Relaxed structures: AlSb

Biaxial strain was applied to AlSb in the (0001) plane. Positive strain is tensile. The atoms and the rest of the lattice relaxed, so that the only stress is the imposed one.

AlSb (P63mc), relaxed in PBEsol+D3 (GPAW):
{"group": "P6_3mc", "cell": {"a": 4.317, "c": 7.111}, "sites": [["Al", "2b", "1/3", "2/3", 0.0002], ["Sb", "2b", "1/3", "2/3", 0.3741]]}

AlSb (P63mc), -0.75% biaxial strain in the (0001) plane, relaxed in PBEsol+D3 (GPAW):
{"group": "P6_3mc", "cell": {"a": 4.285, "c": 7.137}, "sites": [["Al", "2b", "1/3", "2/3", 0.0012], ["Sb", "2b", "1/3", "2/3", 0.3731]]}

AlSb (P63mc), -0.75% biaxial strain in the (0001) plane, relaxed in rSCAN (GPAW):
{"group": "P6_3mc", "cell": {"a": 4.319, "c": 7.195}, "sites": [["Al", "2b", "1/3", "2/3", 0.001], ["Sb", "2b", "1/3", "2/3", 0.3733]]}

AlSb (P63mc), +0.75% biaxial strain in the (0001) plane, relaxed in r2SCAN (VASP):
{"group": "P6_3mc", "cell": {"a": 4.392, "c": 7.16}, "sites": [["Al", "2b", "1/3", "2/3", 0.9994], ["Sb", "2b", "1/3", "2/3", 0.3749]]}

AlSb (P63mc), +0.75% biaxial strain in the (0001) plane, relaxed in PBEsol+D3 (GPAW):
{"group": "P6_3mc", "cell": {"a": 4.35, "c": 7.085}, "sites": [["Al", "2b", "1/3", "2/3", 0.9993], ["Sb", "2b", "1/3", "2/3", 0.375]]}

AlSb (P63mc), +0.75% biaxial strain in the (0001) plane, relaxed in rSCAN (GPAW):
{"group": "P6_3mc", "cell": {"a": 4.384, "c": 7.15}, "sites": [["Al", "2b", "1/3", "2/3", 0.9995], ["Sb", "2b", "1/3", "2/3", 0.3748]]}

AlSb (P63mc), +1.5% biaxial strain in the (0001) plane, relaxed in r2SCAN (VASP):
{"group": "P6_3mc", "cell": {"a": 4.425, "c": 7.138}, "sites": [["Al", "2b", "1/3", "2/3", 0.9987], ["Sb", "2b", "1/3", "2/3", 0.3756]]}

AlSb (P63mc), +1.5% biaxial strain in the (0001) plane, relaxed in PBEsol+D3 (GPAW):
{"group": "P6_3mc", "cell": {"a": 4.382, "c": 7.061}, "sites": [["Al", "2b", "1/3", "2/3", 0.9985], ["Sb", "2b", "1/3", "2/3", 0.3758]]}

AlSb (P63mc), +1.5% biaxial strain in the (0001) plane, relaxed in rSCAN (GPAW):
{"group": "P6_3mc", "cell": {"a": 4.417, "c": 7.129}, "sites": [["Al", "2b", "1/3", "2/3", 0.9988], ["Sb", "2b", "1/3", "2/3", 0.3755]]}

AlSb (P63mc), +1.5% biaxial strain in the (0001) plane, other dimensions held, relaxed in r2SCAN (VASP):
{"group": "P6_3mc", "cell": {"a": 4.425, "c": 7.183}, "sites": [["Al", "2b", "1/3", "2/3", 0.9992], ["Sb", "2b", "1/3", "2/3", 0.3751]]}

AlSb (P63mc), +1.5% biaxial strain in the (0001) plane, other dimensions held, relaxed in PBEsol+D3 (GPAW):
{"group": "P6_3mc", "cell": {"a": 4.382, "c": 7.111}, "sites": [["Al", "2b", "1/3", "2/3", 0.999], ["Sb", "2b", "1/3", "2/3", 0.3753]]}

AlSb (P63mc), +1.5% biaxial strain in the (0001) plane, other dimensions held, relaxed in rSCAN (GPAW):
{"group": "P6_3mc", "cell": {"a": 4.417, "c": 7.172}, "sites": [["Al", "2b", "1/3", "2/3", 0.9992], ["Sb", "2b", "1/3", "2/3", 0.3751]]}
